Orthorhombic BaCaPd2Si2 from first principles

This crystal was built from BaCaAu2Si2 (Pmm2; itself made from BaSi2 by substitution) by replacing Au by Pd.

Structure relaxed by PBEsol in the program GPAW. Relaxed separately: the machine-learned potential PET-MAD-S 1.6.

Computing times, on virtual CPUs of a shared server
Method | k-points | One run
PBEsol (GPAW) | 10×9×6 | 1.7 min on 6 CPUs
PET-MAD-S 1.6 | n/a | under 1 s on 1 CPU
One run is the wall time to compute the 6-atom cell from scratch, at fixed geometry with those k-points, plus any analysis of its bands, orbitals and charges, which differs between methods.

The density of states is a broadened average over interpolated bands, and can be 20% or more from the value at the Fermi level itself.

The crystal is orthorhombic (Pmm2). Its primitive cell in POSCAR format:
BaCaPd2Si2
1.0
0 4.0922 0
0 0 4.6328
7.3195 0 0
Si Ca Ba Pd
2 1 1 2
Direct
0.5 0.5 0.8415
0 0.5 0.3244
0 0 0.0018
0.5 0 0.5025
0 0.5 0.6685
0.5 0.5 0.1613

Method | Formation energy (eV/atom) | Volume per atom (Å³) | Bulk modulus (GPa) | Density of states at E_F (states/eV per atom)
PBEsol | −0.618 | 23.13 | n/a | 0.78
PET-MAD-S 1.6 | −0.707 | 23.75 | 72 | n/a

It has no band gap in PBEsol, and the states at the Fermi level are mainly Pd d and Si p.

At 0 K, PET-MAD-S 1.6 finds no imaginary vibration in a supercell of 24 atoms.